Relaxed structures from a DFT study of Sn on S's site in WS2 (P63/mmc)

They can include metastable forms and reference structures, such as a clean host or a free molecule. Learned potentials proposed many of the starting structures, and made any amorphous part.

A periodic cell (S35SnW18, charge -2), relaxed in r2SCAN+rVV10:
54
Lattice="9.5115 0 0 4.7557 8.2372 0 0 0 12.4942" pbc="T T T"
S 1.586 0.918 1.544
S 4.759 0.913 1.548
S 7.93 0.916 1.545
S 6.346 3.656 1.547
S 9.517 3.658 1.542
S 4.757 6.408 1.547
S 7.925 6.403 1.549
S 11.1 6.405 1.546
S 3.174 3.658 1.55
W 3.167 1.821 3.109
W 6.339 1.822 3.107
W 9.509 1.826 3.109
W 4.758 4.573 3.102
W 7.927 4.565 3.104
W 11.093 4.569 3.106
W 6.336 7.321 3.104
W 9.509 7.315 3.109
W 12.68 7.317 3.104
S 1.58 0.917 4.68
S 4.76 0.91 4.671
S 7.934 0.915 4.682
S 3.181 3.662 4.667
S 6.341 3.66 4.668
S 9.515 3.651 4.675
S 4.758 6.403 4.669
S 7.929 6.404 4.666
S 11.1 6.405 4.669
Sn 9.515 1.833 7.324
S 3.158 1.82 7.837
S 6.347 1.823 7.831
S 4.751 4.569 7.839
S 11.086 4.568 7.842
S 6.341 7.314 7.849
S 12.68 7.322 7.835
S 7.925 4.573 7.852
S 9.511 7.317 7.863
W 1.614 0.898 9.409
W 4.765 0.928 9.407
W 7.917 0.909 9.404
W 3.177 3.661 9.395
W 6.337 3.66 9.396
W 9.515 3.693 9.413
W 4.756 6.4 9.397
W 7.927 6.407 9.417
W 11.112 6.407 9.411
S 9.513 1.827 10.907
S 3.177 1.835 10.96
S 6.338 1.837 10.961
S 4.75 4.567 10.955
S 7.903 4.57 10.962
S 11.111 4.574 10.962
S 6.326 7.3 10.962
S 9.517 7.324 10.959
S 12.691 7.31 10.963

A periodic cell (S35SnW18), relaxed in r2SCAN+rVV10:
54
Lattice="9.5115 0 0 4.7557 8.2372 0 0 0 12.4942" pbc="T T T"
S 1.591 0.917 1.518
S 4.756 0.913 1.52
S 7.925 0.916 1.518
S 3.176 3.666 1.523
S 6.343 3.664 1.519
S 9.517 3.663 1.521
S 4.759 6.407 1.517
S 7.93 6.407 1.522
S 11.095 6.407 1.523
W 3.171 1.83 3.077
W 6.331 1.83 3.074
W 9.508 1.823 3.074
W 4.756 4.575 3.079
W 7.921 4.571 3.078
W 11.098 4.572 3.082
W 6.338 7.315 3.075
W 9.508 7.317 3.085
W 12.679 7.312 3.075
S 1.593 0.912 4.627
S 4.758 0.918 4.64
S 7.918 0.911 4.625
S 3.181 3.665 4.641
S 6.341 3.663 4.639
S 9.512 3.655 4.629
S 4.759 6.408 4.639
S 7.928 6.407 4.641
S 11.102 6.41 4.641
Sn 9.479 1.786 7.16
S 3.161 1.849 7.846
S 6.333 1.825 7.832
S 9.504 7.311 7.845
S 12.668 7.354 7.841
S 7.957 4.507 7.869
S 11.096 4.52 7.852
S 4.759 4.58 7.867
S 6.32 7.389 7.865
W 4.759 0.92 9.406
W 7.897 0.944 9.425
W 6.354 3.63 9.408
W 3.167 3.653 9.423
W 4.742 6.445 9.395
W 7.929 6.402 9.392
W 11.1 6.397 9.396
W 1.627 0.993 9.455
W 9.567 3.615 9.463
S 4.769 4.596 10.946
S 9.501 7.301 10.944
S 3.199 1.83 11.002
S 6.319 1.824 10.982
S 9.501 1.805 10.985
S 7.939 4.571 10.967
S 11.102 4.583 10.99
S 6.345 7.329 10.958
S 12.665 7.315 10.959

A periodic cell (S35SnW18, atomic moments summing to 1.7 μB), relaxed in r2SCAN+rVV10:
54
Lattice="9.5115 0 0 4.7557 8.2372 0 0 0 12.4942" pbc="T T T"
S 1.589 0.915 1.524
S 4.759 0.911 1.525
S 7.928 0.914 1.525
S 3.177 3.661 1.524
S 6.343 3.658 1.522
S 9.516 3.66 1.523
S 4.758 6.404 1.522
S 7.929 6.405 1.525
S 11.098 6.407 1.525
W 3.172 1.827 3.081
W 6.334 1.827 3.081
W 9.509 1.824 3.08
W 4.756 4.571 3.082
W 7.92 4.57 3.079
W 11.099 4.571 3.081
W 6.337 7.312 3.079
W 9.508 7.315 3.088
W 12.681 7.31 3.081
S 1.594 0.91 4.632
S 4.758 0.915 4.644
S 7.923 0.91 4.635
S 3.179 3.662 4.643
S 6.341 3.662 4.643
S 9.514 3.663 4.629
S 4.76 6.402 4.644
S 7.928 6.404 4.642
S 11.101 6.405 4.643
Sn 9.509 1.825 7.165
S 3.133 1.822 7.871
S 6.374 1.83 7.868
S 7.934 4.546 7.878
S 11.074 4.542 7.874
S 4.752 4.571 7.884
S 6.322 7.336 7.877
S 9.509 7.316 7.864
S 12.699 7.343 7.871
W 4.762 0.92 9.416
W 3.159 3.652 9.429
W 6.358 3.652 9.431
W 4.758 6.423 9.431
W 7.93 6.406 9.424
W 11.105 6.407 9.418
W 1.58 0.909 9.468
W 7.955 0.929 9.463
W 9.507 3.661 9.474
S 3.179 1.822 10.994
S 6.337 1.819 10.992
S 9.515 1.828 11.007
S 4.755 4.573 10.973
S 7.918 4.584 11.001
S 11.1 4.582 10.996
S 6.348 7.308 10.999
S 9.515 7.32 10.967
S 12.672 7.317 10.993

A periodic cell (S35SnW18, charge +2), relaxed in r2SCAN+rVV10:
54
Lattice="9.5115 0 0 4.7557 8.2372 0 0 0 12.4942" pbc="T T T"
S 1.592 0.914 1.508
S 4.758 0.913 1.509
S 7.922 0.912 1.513
S 3.179 3.663 1.502
S 6.335 3.657 1.501
S 9.515 3.665 1.505
S 4.755 6.402 1.501
S 7.929 6.409 1.506
S 11.098 6.41 1.51
W 3.177 1.836 3.062
W 6.326 1.836 3.067
W 9.508 1.825 3.052
W 4.753 4.571 3.066
W 7.908 4.572 3.056
W 11.108 4.572 3.061
W 6.331 7.303 3.059
W 9.506 7.316 3.073
W 12.685 7.303 3.066
S 1.604 0.904 4.599
S 4.755 0.917 4.628
S 7.914 0.908 4.607
S 3.181 3.665 4.627
S 6.337 3.668 4.628
S 9.51 3.677 4.592
S 4.761 6.398 4.63
S 7.924 6.404 4.624
S 11.101 6.405 4.625
Sn 9.522 1.842 6.8
S 9.505 7.314 7.839
S 3.098 1.829 7.885
S 6.401 1.838 7.88
S 7.95 4.509 7.887
S 11.059 4.506 7.889
S 4.752 4.57 7.903
S 6.298 7.364 7.884
S 12.721 7.362 7.881
W 4.758 0.914 9.396
W 3.146 3.644 9.447
W 6.374 3.647 9.444
W 4.761 6.44 9.442
W 7.933 6.408 9.405
W 11.097 6.406 9.399
W 1.544 0.922 9.5
W 8.005 0.954 9.476
W 9.501 3.641 9.52
S 3.175 1.807 11.003
S 6.347 1.795 10.986
S 4.76 4.579 10.978
S 7.931 4.602 11.019
S 11.093 4.596 11.014
S 6.371 7.322 11.009
S 9.515 7.323 10.951
S 12.653 7.339 10.988
S 9.516 1.831 11.076

A periodic cell (S35SnW18, charge -1, atomic moments summing to 0.8 μB), relaxed in r2SCAN+rVV10:
54
Lattice="9.5115 0 0 4.7557 8.2372 0 0 0 12.4942" pbc="T T T"
S 1.589 0.916 1.535
S 4.758 0.912 1.538
S 7.929 0.915 1.535
S 3.176 3.661 1.54
S 6.345 3.659 1.536
S 9.517 3.659 1.534
S 4.759 6.407 1.536
S 7.928 6.405 1.538
S 11.098 6.406 1.537
W 3.17 1.825 3.096
W 6.336 1.825 3.093
W 9.509 1.824 3.095
W 4.758 4.573 3.093
W 7.925 4.568 3.093
W 11.097 4.57 3.096
W 6.338 7.317 3.093
W 9.509 7.315 3.099
W 12.68 7.314 3.092
S 1.587 0.914 4.655
S 4.76 0.913 4.658
S 7.926 0.911 4.655
S 3.181 3.663 4.657
S 6.342 3.661 4.656
S 9.515 3.655 4.652
S 4.76 6.404 4.657
S 7.929 6.405 4.656
S 11.102 6.406 4.657
Sn 9.492 1.811 7.26
S 3.155 1.835 7.85
S 6.342 1.818 7.841
S 12.672 7.332 7.846
S 7.944 4.543 7.871
S 11.093 4.548 7.856
S 4.757 4.574 7.863
S 6.331 7.348 7.868
S 9.506 7.313 7.865
W 1.613 0.947 9.441
W 4.76 0.922 9.415
W 7.91 0.916 9.425
W 6.348 3.64 9.409
W 3.172 3.656 9.416
W 9.546 3.659 9.447
W 4.746 6.423 9.406
W 7.927 6.404 9.416
W 11.105 6.402 9.415
S 3.186 1.833 10.988
S 6.329 1.827 10.978
S 9.505 1.818 10.955
S 4.761 4.578 10.955
S 7.921 4.567 10.974
S 11.11 4.579 10.987
S 6.334 7.317 10.97
S 9.507 7.314 10.962
S 12.678 7.31 10.973

A periodic cell (S35SnW18, charge +1, atomic moments summing to 0.8 μB), relaxed in r2SCAN+rVV10:
54
Lattice="9.5115 0 0 4.7557 8.2372 0 0 0 12.4942" pbc="T T T"
S 1.591 0.915 1.514
S 4.756 0.912 1.513
S 7.924 0.914 1.513
S 3.177 3.664 1.514
S 6.341 3.663 1.511
S 9.516 3.663 1.515
S 4.76 6.405 1.509
S 7.93 6.406 1.516
S 11.095 6.406 1.516
W 3.174 1.832 3.069
W 6.328 1.832 3.067
W 9.507 1.822 3.063
W 4.755 4.573 3.072
W 7.916 4.571 3.07
W 11.102 4.571 3.073
W 6.336 7.309 3.068
W 9.508 7.317 3.079
W 12.681 7.307 3.067
S 1.597 0.909 4.612
S 4.758 0.918 4.633
S 7.914 0.908 4.612
S 3.182 3.665 4.633
S 6.339 3.663 4.633
S 9.512 3.66 4.614
S 4.759 6.403 4.633
S 7.928 6.406 4.633
S 11.102 6.408 4.633
Sn 9.502 1.791 7.005
S 6.367 1.829 7.844
S 9.507 7.313 7.83
S 12.697 7.357 7.849
S 3.134 1.839 7.851
S 7.952 4.51 7.86
S 11.082 4.519 7.855
S 4.757 4.575 7.874
S 6.305 7.377 7.859
W 4.758 0.916 9.39
W 7.944 0.943 9.444
W 3.156 3.648 9.422
W 6.369 3.638 9.411
W 4.754 6.444 9.407
W 7.931 6.405 9.383
W 11.099 6.402 9.385
W 1.585 0.958 9.464
W 9.534 3.627 9.471
S 4.767 4.586 10.949
S 9.506 7.31 10.935
S 3.185 1.818 10.99
S 6.331 1.81 10.976
S 9.506 1.818 11.014
S 7.939 4.586 10.975
S 11.093 4.586 10.986
S 6.359 7.324 10.97
S 12.66 7.322 10.966

A periodic cell (S75SnW38, charge -2), relaxed in r2SCAN+rVV10:
114
Lattice="-11.0967 -8.2372 0 -12.6819 5.4914 0 -6.341 0 -12.4942" pbc="T T T"
S -15.853 -7.323 -10.941
S -23.782 -4.577 -10.93
S -20.612 -4.576 -10.933
S -17.439 -4.576 -10.941
S -14.266 -4.575 -10.933
S -25.363 -1.83 -10.931
S -22.196 -1.83 -10.928
S -19.026 -1.83 -10.931
S -15.852 -1.829 -10.931
S -12.682 -1.83 -10.928
S -9.513 -1.833 -10.931
S -23.779 0.915 -10.927
S -20.61 0.914 -10.927
S -17.439 0.913 -10.928
S -14.268 0.915 -10.929
S -11.101 0.916 -10.933
S -7.929 0.914 -10.941
S -19.024 3.657 -10.933
S -15.853 3.658 -10.931
W -17.44 -6.408 -9.379
W -14.27 -6.408 -9.377
W -25.367 -3.661 -9.369
W -22.197 -3.661 -9.37
W -19.024 -3.663 -9.376
W -15.855 -3.662 -9.377
W -12.682 -3.66 -9.369
W -23.78 -0.915 -9.366
W -20.611 -0.916 -9.366
W -17.439 -0.918 -9.368
W -14.268 -0.915 -9.367
W -11.097 -0.914 -9.368
W -7.927 -0.915 -9.376
W -22.194 1.83 -9.366
W -19.024 1.828 -9.369
W -15.854 1.829 -9.367
W -12.684 1.83 -9.367
W -9.513 1.829 -9.377
W -17.439 4.576 -9.377
S -15.857 -7.321 -7.813
S -20.61 -4.578 -7.81
S -17.439 -4.581 -7.813
S -14.269 -4.577 -7.81
S -11.099 -4.575 -7.804
S -25.37 -1.83 -7.808
S -22.196 -1.833 -7.805
S -19.023 -1.836 -7.808
S -15.854 -1.835 -7.808
S -12.681 -1.83 -7.805
S -9.51 -1.827 -7.807
S -20.608 0.914 -7.804
S -17.44 0.913 -7.805
S -14.268 0.915 -7.804
S -11.094 0.917 -7.808
S -7.925 0.916 -7.812
S -19.024 3.661 -7.809
S -15.857 3.663 -7.808
S -12.685 3.662 -7.806
Sn -17.439 -6.405 -5.155
S -14.279 -6.408 -4.651
S -11.102 -6.404 -4.659
S -22.199 -3.66 -4.656
S -12.681 -3.658 -4.656
S -9.509 -3.659 -4.659
S -20.61 -0.92 -4.659
S -14.267 -0.918 -4.656
S -11.091 -0.91 -4.65
S -7.924 -0.906 -4.65
S -4.76 -0.908 -4.65
S -19.024 1.827 -4.656
S -15.858 1.829 -4.657
S -12.683 1.834 -4.657
S -14.276 4.579 -4.651
S -19.018 -3.668 -4.649
S -15.86 -3.667 -4.649
S -17.439 -0.924 -4.65
S -9.504 1.829 -4.65
W -12.679 -7.317 -3.09
W -20.618 -4.572 -3.092
W -14.261 -4.572 -3.093
W -11.094 -4.574 -3.099
W -7.928 -4.581 -3.098
W -17.439 -4.547 -3.071
W -22.199 -1.828 -3.098
W -19.032 -1.828 -3.088
W -15.847 -1.828 -3.088
W -12.678 -1.828 -3.096
W -9.51 -1.836 -3.089
W -6.342 -1.839 -3.093
W -17.44 0.91 -3.095
W -14.268 0.915 -3.098
W -11.103 0.921 -3.088
W -7.95 0.903 -3.073
W -4.733 0.9 -3.073
W -15.855 3.652 -3.088
W -12.688 3.664 -3.096
S -6.341 1.831 -1.568
S -14.252 -6.392 -1.525
S -11.095 -6.402 -1.536
S -22.203 -3.656 -1.535
S -19.046 -3.653 -1.523
S -15.831 -3.652 -1.523
S -12.676 -3.657 -1.536
S -9.511 -3.666 -1.535
S -6.343 -3.669 -1.535
S -20.616 -0.914 -1.534
S -17.439 -0.917 -1.533
S -14.261 -0.912 -1.535
S -11.097 -0.914 -1.534
S -7.923 -0.937 -1.524
S -4.761 -0.939 -1.524
S -15.854 1.822 -1.535
S -12.691 1.835 -1.535
S -9.531 1.845 -1.524
S -14.271 4.577 -1.535

A periodic cell (S75SnW38, atomic moments summing to 1.7 μB), relaxed in r2SCAN+rVV10:
114
Lattice="-11.0967 -8.2372 0 -12.6819 5.4914 0 -6.341 0 -12.4942" pbc="T T T"
S -15.85 -7.326 -10.937
S -23.782 -4.577 -10.917
S -20.616 -4.574 -10.929
S -17.439 -4.573 -10.938
S -14.261 -4.573 -10.932
S -25.359 -1.832 -10.924
S -22.196 -1.829 -10.918
S -19.026 -1.826 -10.925
S -15.85 -1.825 -10.924
S -12.681 -1.83 -10.917
S -9.516 -1.837 -10.924
S -23.777 0.914 -10.919
S -20.61 0.912 -10.92
S -17.438 0.911 -10.919
S -14.268 0.914 -10.915
S -11.104 0.914 -10.922
S -7.931 0.911 -10.936
S -19.024 3.651 -10.931
S -15.85 3.654 -10.923
W -17.438 -6.408 -9.382
W -14.263 -6.403 -9.376
W -25.367 -3.661 -9.358
W -22.197 -3.66 -9.359
W -19.03 -3.659 -9.375
W -15.847 -3.659 -9.376
W -12.679 -3.661 -9.36
W -23.779 -0.915 -9.357
W -20.61 -0.916 -9.357
W -17.438 -0.919 -9.359
W -14.266 -0.916 -9.355
W -11.095 -0.915 -9.358
W -7.926 -0.924 -9.375
W -22.193 1.828 -9.357
W -19.023 1.826 -9.36
W -15.853 1.827 -9.356
W -12.684 1.831 -9.355
W -9.517 1.833 -9.374
W -17.44 4.567 -9.375
S -15.847 -7.327 -7.829
S -20.61 -4.576 -7.804
S -17.438 -4.569 -7.828
S -14.267 -4.577 -7.805
S -11.097 -4.576 -7.795
S -25.37 -1.828 -7.8
S -22.195 -1.831 -7.795
S -19.024 -1.837 -7.801
S -15.853 -1.837 -7.8
S -12.679 -1.832 -7.795
S -9.507 -1.83 -7.8
S -20.607 0.913 -7.795
S -17.44 0.91 -7.796
S -14.268 0.914 -7.792
S -11.094 0.917 -7.799
S -7.932 0.91 -7.828
S -19.023 3.657 -7.805
S -15.858 3.661 -7.8
S -12.685 3.663 -7.795
Sn -17.442 -6.407 -5.289
S -14.31 -6.407 -4.598
S -11.103 -6.409 -4.629
S -22.178 -3.67 -4.618
S -19.001 -3.695 -4.598
S -15.874 -3.695 -4.599
S -12.696 -3.668 -4.619
S -9.509 -3.654 -4.628
S -20.603 -0.92 -4.628
S -17.438 -0.918 -4.623
S -14.272 -0.921 -4.63
S -11.092 -0.913 -4.623
S -7.906 -0.879 -4.597
S -4.776 -0.88 -4.599
S -19.023 1.848 -4.618
S -15.856 1.839 -4.629
S -12.673 1.83 -4.629
S -9.469 1.83 -4.597
S -14.271 4.579 -4.624
W -12.686 -7.322 -3.059
W -11.097 -4.577 -3.07
W -7.927 -4.576 -3.069
W -22.193 -1.83 -3.069
W -19.021 -1.833 -3.058
W -15.855 -1.833 -3.059
W -12.683 -1.83 -3.068
W -9.509 -1.827 -3.057
W -17.437 0.917 -3.068
W -14.267 0.916 -3.074
W -11.093 0.915 -3.059
W -15.854 3.665 -3.058
W -12.681 3.659 -3.068
W -20.595 -4.583 -3.042
W -17.437 -4.587 -2.988
W -14.28 -4.582 -3.043
W -6.341 -1.816 -3.041
W -7.918 0.919 -2.985
W -4.767 0.921 -2.988
S -14.252 -6.405 -1.469
S -11.094 -6.406 -1.508
S -22.198 -3.658 -1.504
S -12.677 -3.658 -1.505
S -9.512 -3.664 -1.507
S -6.341 -3.666 -1.504
S -19.031 -3.647 -1.467
S -15.843 -3.646 -1.467
S -20.61 -0.913 -1.507
S -17.437 -0.911 -1.503
S -14.266 -0.911 -1.508
S -11.1 -0.917 -1.504
S -7.933 -0.93 -1.465
S -4.748 -0.928 -1.467
S -15.849 1.828 -1.507
S -12.685 1.829 -1.508
S -9.528 1.832 -1.466
S -14.264 4.575 -1.504
S -6.341 1.831 -1.444

A periodic cell (S75SnW38, charge +2), relaxed in r2SCAN+rVV10:
114
Lattice="-11.0967 -8.2372 0 -12.6819 5.4914 0 -6.341 0 -12.4942" pbc="T T T"
S -15.845 -7.33 -10.937
S -23.787 -4.575 -10.905
S -20.625 -4.569 -10.929
S -17.439 -4.566 -10.938
S -14.252 -4.568 -10.933
S -25.355 -1.831 -10.919
S -22.198 -1.827 -10.911
S -19.029 -1.822 -10.922
S -15.846 -1.821 -10.919
S -12.678 -1.827 -10.908
S -9.518 -1.84 -10.918
S -23.775 0.915 -10.913
S -20.612 0.911 -10.914
S -17.437 0.908 -10.911
S -14.269 0.914 -10.904
S -11.109 0.915 -10.912
S -7.938 0.908 -10.935
S -19.025 3.642 -10.933
S -15.848 3.649 -10.917
W -17.439 -6.408 -9.398
W -14.256 -6.395 -9.376
W -22.202 -3.657 -9.351
W -19.042 -3.656 -9.377
W -15.835 -3.657 -9.377
W -12.676 -3.659 -9.354
W -20.612 -0.916 -9.351
W -17.439 -0.923 -9.354
W -7.922 -0.935 -9.375
W -22.193 1.826 -9.35
W -19.025 1.82 -9.355
W -9.525 1.842 -9.372
W -17.444 4.556 -9.376
W -25.372 -3.658 -9.35
W -23.78 -0.913 -9.35
W -14.265 -0.915 -9.347
W -11.093 -0.914 -9.349
W -15.855 1.825 -9.347
W -12.688 1.832 -9.345
S -15.839 -7.332 -7.844
S -20.614 -4.571 -7.8
S -17.438 -4.557 -7.845
S -14.262 -4.573 -7.802
S -11.095 -4.574 -7.788
S -25.371 -1.823 -7.795
S -22.197 -1.829 -7.788
S -19.027 -1.838 -7.797
S -15.851 -1.839 -7.796
S -12.676 -1.83 -7.788
S -9.504 -1.832 -7.795
S -20.608 0.911 -7.789
S -17.442 0.905 -7.79
S -14.269 0.914 -7.783
S -11.094 0.921 -7.792
S -7.94 0.905 -7.843
S -19.023 3.651 -7.801
S -15.862 3.66 -7.794
S -12.69 3.667 -7.787
Sn -17.434 -6.399 -5.661
S -14.362 -6.405 -4.577
S -11.11 -6.415 -4.638
S -22.158 -3.685 -4.621
S -18.98 -3.746 -4.579
S -15.897 -3.746 -4.581
S -12.717 -3.684 -4.62
S -9.512 -3.651 -4.636
S -20.6 -0.926 -4.639
S -17.443 -0.919 -4.638
S -14.282 -0.932 -4.644
S -11.094 -0.92 -4.633
S -7.883 -0.84 -4.575
S -4.809 -0.839 -4.58
S -15.862 1.847 -4.645
S -12.665 1.824 -4.644
S -9.418 1.828 -4.577
S -19.027 1.869 -4.62
S -14.271 4.576 -4.636
W -12.697 -7.328 -3.071
W -11.102 -4.582 -3.08
W -7.928 -4.575 -3.081
W -22.19 -1.836 -3.082
W -19.014 -1.842 -3.07
W -15.867 -1.843 -3.073
W -12.693 -1.836 -3.082
W -9.51 -1.821 -3.065
W -17.438 0.922 -3.083
W -14.27 0.914 -3.094
W -11.083 0.907 -3.071
W -15.858 3.675 -3.071
W -12.676 3.652 -3.083
W -20.575 -4.598 -3.026
W -14.3 -4.595 -3.027
W -6.343 -1.794 -3.026
W -17.437 -4.642 -2.941
W -7.881 0.937 -2.933
W -4.813 0.946 -2.94
S -14.258 -6.428 -1.454
S -11.097 -6.414 -1.522
S -22.201 -3.662 -1.512
S -12.677 -3.659 -1.512
S -9.515 -3.666 -1.521
S -6.343 -3.671 -1.513
S -19.012 -3.646 -1.453
S -15.866 -3.643 -1.454
S -20.608 -0.917 -1.522
S -17.439 -0.908 -1.519
S -14.277 -0.911 -1.526
S -11.11 -0.923 -1.516
S -4.736 -0.916 -1.453
S -15.848 1.832 -1.526
S -12.686 1.82 -1.527
S -14.261 4.567 -1.519
S -7.95 -0.923 -1.446
S -9.529 1.809 -1.449
S -6.345 1.827 -1.347

A periodic cell (S75SnW38, charge -1, atomic moments summing to 0.8 μB), relaxed in r2SCAN+rVV10:
114
Lattice="-11.0967 -8.2372 0 -12.6819 5.4914 0 -6.341 0 -12.4942" pbc="T T T"
S -15.852 -7.325 -10.936
S -23.782 -4.578 -10.92
S -20.614 -4.574 -10.928
S -17.439 -4.576 -10.935
S -14.264 -4.575 -10.929
S -25.361 -1.832 -10.924
S -22.196 -1.83 -10.919
S -19.026 -1.829 -10.923
S -15.852 -1.828 -10.923
S -12.683 -1.831 -10.92
S -9.516 -1.836 -10.926
S -23.779 0.913 -10.92
S -20.61 0.912 -10.92
S -17.438 0.911 -10.919
S -14.269 0.914 -10.919
S -11.105 0.913 -10.926
S -7.93 0.911 -10.937
S -19.024 3.653 -10.929
S -15.852 3.655 -10.923
W -17.44 -6.41 -9.377
W -14.267 -6.407 -9.372
W -25.367 -3.662 -9.36
W -22.197 -3.661 -9.361
W -19.027 -3.662 -9.371
W -15.851 -3.662 -9.372
W -12.682 -3.662 -9.361
W -23.78 -0.916 -9.358
W -20.61 -0.917 -9.357
W -17.439 -0.919 -9.359
W -14.268 -0.916 -9.358
W -11.097 -0.916 -9.361
W -7.928 -0.921 -9.375
W -22.195 1.828 -9.359
W -19.024 1.826 -9.361
W -15.854 1.828 -9.357
W -12.685 1.829 -9.358
W -9.517 1.83 -9.374
W -17.44 4.572 -9.372
S -15.853 -7.324 -7.816
S -20.61 -4.579 -7.804
S -17.439 -4.578 -7.816
S -14.268 -4.578 -7.804
S -11.098 -4.576 -7.797
S -25.37 -1.83 -7.801
S -22.196 -1.833 -7.796
S -19.024 -1.838 -7.799
S -15.853 -1.837 -7.8
S -12.681 -1.832 -7.798
S -9.51 -1.83 -7.802
S -20.608 0.914 -7.797
S -17.441 0.911 -7.797
S -14.269 0.914 -7.795
S -11.095 0.915 -7.801
S -7.933 0.91 -7.821
S -19.025 3.659 -7.804
S -15.859 3.662 -7.8
S -12.685 3.662 -7.797
Sn -17.474 -6.429 -5.209
S -14.281 -6.391 -4.622
S -11.1 -6.409 -4.639
S -22.189 -3.67 -4.634
S -18.993 -3.706 -4.612
S -15.847 -3.683 -4.621
S -12.685 -3.662 -4.629
S -9.511 -3.661 -4.638
S -20.603 -0.928 -4.642
S -17.438 -0.925 -4.635
S -14.271 -0.918 -4.636
S -11.099 -0.916 -4.628
S -7.936 -0.899 -4.625
S -4.779 -0.866 -4.613
S -19.027 1.838 -4.636
S -15.864 1.839 -4.641
S -12.685 1.831 -4.638
S -9.507 1.816 -4.625
S -14.277 4.581 -4.634
W -12.681 -7.318 -3.069
W -20.612 -4.595 -3.066
W -14.262 -4.574 -3.055
W -11.093 -4.579 -3.077
W -7.927 -4.584 -3.081
W -22.193 -1.835 -3.082
W -19.022 -1.841 -3.074
W -15.85 -1.832 -3.069
W -12.683 -1.829 -3.073
W -9.516 -1.838 -3.065
W -6.359 -1.823 -3.068
W -17.443 0.914 -3.081
W -14.275 0.919 -3.081
W -11.108 0.915 -3.065
W -15.863 3.667 -3.073
W -12.689 3.661 -3.078
W -17.394 -4.587 -3.023
W -7.957 0.902 -3.029
W -4.741 0.959 -3.024
S -14.243 -6.398 -1.483
S -11.089 -6.409 -1.518
S -22.199 -3.662 -1.519
S -19.028 -3.667 -1.501
S -12.669 -3.656 -1.508
S -9.509 -3.673 -1.515
S -6.345 -3.665 -1.521
S -15.834 -3.645 -1.482
S -20.607 -0.922 -1.52
S -17.443 -0.916 -1.519
S -14.268 -0.907 -1.515
S -11.104 -0.918 -1.509
S -7.935 -0.942 -1.492
S -4.765 -0.916 -1.502
S -15.862 1.832 -1.52
S -12.698 1.833 -1.515
S -9.542 1.837 -1.491
S -6.352 1.823 -1.499
S -14.274 4.574 -1.517

A periodic cell (S75SnW38, charge +1, atomic moments summing to 0.8 μB), relaxed in r2SCAN+rVV10:
114
Lattice="-11.0967 -8.2372 0 -12.6819 5.4914 0 -6.341 0 -12.4942" pbc="T T T"
S -15.847 -7.329 -10.943
S -23.784 -4.577 -10.912
S -20.62 -4.568 -10.931
S -17.439 -4.57 -10.939
S -14.258 -4.57 -10.933
S -25.355 -1.833 -10.923
S -22.195 -1.828 -10.913
S -19.027 -1.825 -10.919
S -15.85 -1.825 -10.919
S -12.683 -1.829 -10.915
S -9.521 -1.842 -10.927
S -23.777 0.913 -10.917
S -20.61 0.908 -10.916
S -17.437 0.907 -10.913
S -14.271 0.912 -10.91
S -11.111 0.913 -10.923
S -7.936 0.908 -10.946
S -19.023 3.643 -10.937
S -15.847 3.65 -10.922
W -17.441 -6.412 -9.394
W -14.261 -6.402 -9.38
W -25.369 -3.661 -9.357
W -22.199 -3.66 -9.356
W -19.033 -3.662 -9.374
W -15.844 -3.662 -9.375
W -12.68 -3.661 -9.359
W -23.78 -0.916 -9.354
W -20.61 -0.918 -9.353
W -17.439 -0.922 -9.354
W -14.267 -0.917 -9.351
W -11.097 -0.916 -9.36
W -7.928 -0.93 -9.385
W -22.195 1.826 -9.357
W -19.025 1.823 -9.359
W -15.855 1.825 -9.352
W -12.687 1.829 -9.353
W -9.523 1.834 -9.382
W -17.441 4.563 -9.38
S -15.846 -7.328 -7.842
S -20.611 -4.581 -7.806
S -17.438 -4.576 -7.834
S -14.265 -4.578 -7.807
S -11.097 -4.575 -7.795
S -25.372 -1.826 -7.801
S -22.196 -1.832 -7.792
S -19.025 -1.841 -7.798
S -15.852 -1.842 -7.798
S -12.676 -1.832 -7.795
S -9.505 -1.829 -7.805
S -20.608 0.914 -7.794
S -17.442 0.909 -7.794
S -14.268 0.914 -7.79
S -11.092 0.918 -7.802
S -7.942 0.903 -7.848
S -19.026 3.659 -7.81
S -15.862 3.663 -7.8
S -12.687 3.664 -7.794
Sn -17.456 -6.448 -5.438
S -11.1 -6.413 -4.653
S -9.511 -3.654 -4.654
S -20.596 -0.933 -4.661
S -17.437 -0.928 -4.662
S -14.276 -0.93 -4.659
S -15.864 1.848 -4.666
S -12.675 1.825 -4.657
S -19.026 1.861 -4.651
S -14.271 4.582 -4.651
S -14.304 -6.39 -4.609
S -18.972 -3.759 -4.604
S -22.168 -3.681 -4.642
S -15.865 -3.735 -4.611
S -12.7 -3.676 -4.635
S -11.096 -0.919 -4.643
S -7.913 -0.851 -4.611
S -4.797 -0.821 -4.608
S -9.474 1.822 -4.612
W -12.682 -7.322 -3.081
W -20.591 -4.604 -3.056
W -11.093 -4.58 -3.093
W -7.922 -4.579 -3.105
W -19.009 -1.851 -3.097
W -22.185 -1.837 -3.1
W -15.859 -1.845 -3.092
W -12.687 -1.834 -3.091
W -9.511 -1.828 -3.079
W -6.349 -1.796 -3.067
W -17.44 0.918 -3.11
W -14.276 0.915 -3.109
W -11.099 0.91 -3.079
W -15.86 3.676 -3.092
W -12.681 3.656 -3.098
W -17.399 -4.656 -2.983
W -14.275 -4.589 -3.045
W -7.937 0.933 -2.98
W -4.761 0.985 -2.977
S -14.235 -6.416 -1.467
S -11.081 -6.413 -1.535
S -22.199 -3.662 -1.531
S -19.007 -3.664 -1.495
S -12.664 -3.655 -1.521
S -9.505 -3.671 -1.536
S -6.34 -3.665 -1.546
S -15.858 -3.646 -1.479
S -20.596 -0.921 -1.546
S -17.44 -0.913 -1.546
S -14.278 -0.91 -1.541
S -11.107 -0.924 -1.526
S -7.939 -0.937 -1.48
S -4.75 -0.915 -1.495
S -15.859 1.834 -1.548
S -12.7 1.825 -1.539
S -9.549 1.824 -1.47
S -14.267 4.566 -1.535
S -6.351 1.811 -1.409
